Relaxed structures: Zr8Si3Ge

In Zr8Si3Ge, every Si atom was replaced by Fe, Ni or Sn. Each began in the structure of Zr8Si3Ge, and the atoms and the lattice relaxed within its symmetry.

Zr8Si3Ge (P422), relaxed in r2SCAN+rVV10:
{"group": "P422", "cell": {"a": 6.628, "c": 5.305}, "sites": [["Ge", "1a", 0, 0, 0], ["Si", "1b", 0, 0, 0.5], ["Si", "1c", 0.5, 0.5, 0], ["Si", "1d", 0.5, 0.5, 0.5], ["Zr", "8p", 0.158, 0.3442, 0.2521]]}

Zr8Si3Ge (P422), relaxed in HSE06:
{"group": "P422", "cell": {"a": 6.634, "c": 5.296}, "sites": [["Ge", "1a", 0, 0, 0], ["Si", "1b", 0, 0, 0.5], ["Si", "1c", 0.5, 0.5, 0], ["Si", "1d", 0.5, 0.5, 0.5], ["Zr", "8p", 0.1577, 0.3445, 0.2524]]}

Zr8Fe3Ge (P422), spin-polarized, relaxed in PBEsol:
{"group": "P422", "cell": {"a": 6.364, "c": 5.435}, "sites": [["Fe", "1b", 0, 0, 0.5], ["Fe", "1c", 0.5, 0.5, 0], ["Fe", "1d", 0.5, 0.5, 0.5], ["Ge", "1a", 0, 0, 0], ["Zr", "8p", 0.1773, 0.3402, 0.2525]]}

Zr8Fe3Ge (P422), spin-polarized, relaxed in r2SCAN+rVV10:
{"group": "P422", "cell": {"a": 6.604, "c": 5.282}, "sites": [["Fe", "1b", 0, 0, 0.5], ["Fe", "1c", 0.5, 0.5, 0], ["Fe", "1d", 0.5, 0.5, 0.5], ["Ge", "1a", 0, 0, 0], ["Zr", "8p", 0.1659, 0.3417, 0.2534]]}

Zr8Ni3Ge (P422), relaxed in PBEsol:
{"group": "P422", "cell": {"a": 6.538, "c": 5.104}, "sites": [["Ge", "1a", 0, 0, 0], ["Ni", "1b", 0, 0, 0.5], ["Ni", "1c", 0.5, 0.5, 0], ["Ni", "1d", 0.5, 0.5, 0.5], ["Zr", "8p", 0.1644, 0.3441, 0.2521]]}

Zr8Ni3Ge (P422), relaxed in r2SCAN+rVV10:
{"group": "P422", "cell": {"a": 6.555, "c": 5.207}, "sites": [["Ge", "1a", 0, 0, 0], ["Ni", "1b", 0, 0, 0.5], ["Ni", "1c", 0.5, 0.5, 0], ["Ni", "1d", 0.5, 0.5, 0.5], ["Zr", "8p", 0.165, 0.3436, 0.2525]]}

Zr8Sn3Ge (P422), relaxed in PBEsol:
{"group": "P422", "cell": {"a": 6.788, "c": 5.61}, "sites": [["Ge", "1a", 0, 0, 0], ["Sn", "1b", 0, 0, 0.5], ["Sn", "1c", 0.5, 0.5, 0], ["Sn", "1d", 0.5, 0.5, 0.5], ["Zr", "8p", 0.1467, 0.3443, 0.2405]]}

Zr8Sn3Ge (P422), relaxed in r2SCAN+rVV10:
{"group": "P422", "cell": {"a": 6.851, "c": 5.628}, "sites": [["Ge", "1a", 0, 0, 0], ["Sn", "1b", 0, 0, 0.5], ["Sn", "1c", 0.5, 0.5, 0], ["Sn", "1d", 0.5, 0.5, 0.5], ["Zr", "8p", 0.1472, 0.3443, 0.2408]]}

Zr8Sn3Ge (P422), relaxed in HSE06:
{"group": "P422", "cell": {"a": 6.868, "c": 5.61}, "sites": [["Ge", "1a", 0, 0, 0], ["Sn", "1b", 0, 0, 0.5], ["Sn", "1c", 0.5, 0.5, 0], ["Sn", "1d", 0.5, 0.5, 0.5], ["Zr", "8p", 0.1474, 0.3441, 0.2388]]}

Zr8Ni3Ge (P422), held on the lattice of Zr8Si3Ge, relaxed in r2SCAN:
{"group": "P422", "cell": {"a": 6.645, "c": 5.317}, "sites": [["Ge", "1a", 0, 0, 0], ["Ni", "1b", 0, 0, 0.5], ["Ni", "1c", 0.5, 0.5, 0], ["Ni", "1d", 0.5, 0.5, 0.5], ["Zr", "8p", 0.1661, 0.3432, 0.2528]]}

Zr8Ni3Ge (P422), held on the lattice of Zr8Si3Ge, relaxed in PBEsol:
{"group": "P422", "cell": {"a": 6.57, "c": 5.283}, "sites": [["Ge", "1a", 0, 0, 0], ["Ni", "1b", 0, 0, 0.5], ["Ni", "1c", 0.5, 0.5, 0], ["Ni", "1d", 0.5, 0.5, 0.5], ["Zr", "8p", 0.1655, 0.3434, 0.2525]]}

Zr8Ni3Ge (P422), held on the lattice of Zr8Si3Ge, relaxed in r2SCAN+rVV10:
{"group": "P422", "cell": {"a": 6.628, "c": 5.304}, "sites": [["Ge", "1a", 0, 0, 0], ["Ni", "1b", 0, 0, 0.5], ["Ni", "1c", 0.5, 0.5, 0], ["Ni", "1d", 0.5, 0.5, 0.5], ["Zr", "8p", 0.166, 0.3433, 0.2527]]}
